Relaxed structures: MgCdZnHgTe4

A uniaxial stress strained MgCdZnHgTe4 along [010]. Positive strain is tensile. Indices refer to the conventional cell of the ordered crystal (Pmm2). The atoms and the rest of the lattice relaxed, so that the only stress is the imposed one.

MgCdZnHgTe4 (Pmm2), relaxed in r2SCAN (VASP):
{"group": "Pmm2", "cell": {"a": 4.53, "b": 4.542, "c": 12.903}, "sites": [["Cd", "1a", 0, 0, 0.9979], ["Hg", "1d", 0.5, 0.5, 0.26], ["Mg", "1d", 0.5, 0.5, 0.7411], ["Te", "1b", 0, 0.5, 0.1278], ["Te", "1b", 0, 0.5, 0.6142], ["Te", "1c", 0.5, 0, 0.3911], ["Te", "1c", 0.5, 0, 0.8658], ["Zn", "1a", 0, 0, 0.5021]]}

MgCdZnHgTe4 (Pmm2), -2% uniaxial strain along [010], relaxed in r2SCAN (VASP):
{"group": "Pmm2", "cell": {"a": 4.452, "b": 4.53, "c": 13.065}, "sites": [["Cd", "1a", 0, 0, 0.0032], ["Hg", "1d", 0.5, 0.5, 0.7414], ["Mg", "1d", 0.5, 0.5, 0.2597], ["Te", "1b", 0, 0.5, 0.1332], ["Te", "1b", 0, 0.5, 0.6081], ["Te", "1c", 0.5, 0, 0.3848], ["Te", "1c", 0.5, 0, 0.8713], ["Zn", "1a", 0, 0, 0.4984]]}

MgCdZnHgTe4 (Pmm2), -2% uniaxial strain along [010], relaxed in PBEsol (GPAW):
{"group": "Pmm2", "cell": {"a": 4.413, "b": 4.491, "c": 12.942}, "sites": [["Cd", "1a", 0, 0, 0.0022], ["Hg", "1d", 0.5, 0.5, 0.742], ["Mg", "1d", 0.5, 0.5, 0.2592], ["Te", "1b", 0, 0.5, 0.1305], ["Te", "1b", 0, 0.5, 0.6088], ["Te", "1c", 0.5, 0, 0.3862], ["Te", "1c", 0.5, 0, 0.8715], ["Zn", "1a", 0, 0, 0.4995]]}

MgCdZnHgTe4 (Pmm2), -1% uniaxial strain along [010], relaxed in r2SCAN (VASP):
{"group": "Pmm2", "cell": {"a": 4.497, "b": 4.529, "c": 12.987}, "sites": [["Cd", "1a", 0, 0, 0.0027], ["Hg", "1d", 0.5, 0.5, 0.7407], ["Mg", "1d", 0.5, 0.5, 0.2593], ["Te", "1b", 0, 0.5, 0.1337], ["Te", "1b", 0, 0.5, 0.6085], ["Te", "1c", 0.5, 0, 0.3853], ["Te", "1c", 0.5, 0, 0.8717], ["Zn", "1a", 0, 0, 0.4981]]}

MgCdZnHgTe4 (Pmm2), -1% uniaxial strain along [010], relaxed in PBEsol (GPAW):
{"group": "Pmm2", "cell": {"a": 4.458, "b": 4.49, "c": 12.861}, "sites": [["Cd", "1a", 0, 0, 0.0017], ["Hg", "1d", 0.5, 0.5, 0.7413], ["Mg", "1d", 0.5, 0.5, 0.2588], ["Te", "1b", 0, 0.5, 0.1311], ["Te", "1b", 0, 0.5, 0.6092], ["Te", "1c", 0.5, 0, 0.3867], ["Te", "1c", 0.5, 0, 0.872], ["Zn", "1a", 0, 0, 0.4991]]}

MgCdZnHgTe4 (Pmm2), +1% uniaxial strain along [010], relaxed in r2SCAN (VASP):
{"group": "Pmm2", "cell": {"a": 4.53, "b": 4.588, "c": 12.816}, "sites": [["Cd", "1a", 0, 0, 0.9983], ["Hg", "1d", 0.5, 0.5, 0.2606], ["Mg", "1d", 0.5, 0.5, 0.7415], ["Te", "1b", 0, 0.5, 0.1273], ["Te", "1b", 0, 0.5, 0.6138], ["Te", "1c", 0.5, 0, 0.3907], ["Te", "1c", 0.5, 0, 0.8652], ["Zn", "1a", 0, 0, 0.5026]]}

MgCdZnHgTe4 (Pmm2), +1% uniaxial strain along [010], relaxed in PBEsol (GPAW):
{"group": "Pmm2", "cell": {"a": 4.49, "b": 4.548, "c": 12.692}, "sites": [["Cd", "1a", 0, 0, 0.9993], ["Hg", "1d", 0.5, 0.5, 0.26], ["Mg", "1d", 0.5, 0.5, 0.742], ["Te", "1b", 0, 0.5, 0.127], ["Te", "1b", 0, 0.5, 0.6122], ["Te", "1c", 0.5, 0, 0.39], ["Te", "1c", 0.5, 0, 0.8678], ["Zn", "1a", 0, 0, 0.5018]]}

MgCdZnHgTe4 (Pmm2), +2% uniaxial strain along [010], relaxed in r2SCAN (VASP):
{"group": "Pmm2", "cell": {"a": 4.53, "b": 4.634, "c": 12.733}, "sites": [["Cd", "1a", 0, 0, 0.9987], ["Hg", "1d", 0.5, 0.5, 0.2612], ["Mg", "1d", 0.5, 0.5, 0.7418], ["Te", "1b", 0, 0.5, 0.1268], ["Te", "1b", 0, 0.5, 0.6134], ["Te", "1c", 0.5, 0, 0.3904], ["Te", "1c", 0.5, 0, 0.8646], ["Zn", "1a", 0, 0, 0.5031]]}

MgCdZnHgTe4 (Pmm2), +2% uniaxial strain along [010], relaxed in PBEsol (GPAW):
{"group": "Pmm2", "cell": {"a": 4.49, "b": 4.593, "c": 12.605}, "sites": [["Cd", "1a", 0, 0, 0.9997], ["Hg", "1d", 0.5, 0.5, 0.2606], ["Mg", "1d", 0.5, 0.5, 0.7424], ["Te", "1b", 0, 0.5, 0.1266], ["Te", "1b", 0, 0.5, 0.6118], ["Te", "1c", 0.5, 0, 0.3896], ["Te", "1c", 0.5, 0, 0.8672], ["Zn", "1a", 0, 0, 0.5022]]}

MgCdZnHgTe4 (Pmm2), +2% uniaxial strain along [010], other dimensions held, relaxed in r2SCAN (VASP):
{"group": "Pmm2", "cell": {"a": 4.53, "b": 4.634, "c": 12.903}, "sites": [["Cd", "1a", 0, 0, 0.9988], ["Hg", "1d", 0.5, 0.5, 0.261], ["Mg", "1d", 0.5, 0.5, 0.7419], ["Te", "1b", 0, 0.5, 0.1269], ["Te", "1b", 0, 0.5, 0.6134], ["Te", "1c", 0.5, 0, 0.3902], ["Te", "1c", 0.5, 0, 0.8649], ["Zn", "1a", 0, 0, 0.5029]]}

MgCdZnHgTe4 (Pmm2), +2% uniaxial strain along [010], other dimensions held, relaxed in PBEsol (GPAW):
{"group": "Pmm2", "cell": {"a": 4.49, "b": 4.593, "c": 12.778}, "sites": [["Cd", "1a", 0, 0, 0.9999], ["Hg", "1d", 0.5, 0.5, 0.2604], ["Mg", "1d", 0.5, 0.5, 0.7424], ["Te", "1b", 0, 0.5, 0.1267], ["Te", "1b", 0, 0.5, 0.6117], ["Te", "1c", 0.5, 0, 0.3893], ["Te", "1c", 0.5, 0, 0.8676], ["Zn", "1a", 0, 0, 0.5019]]}
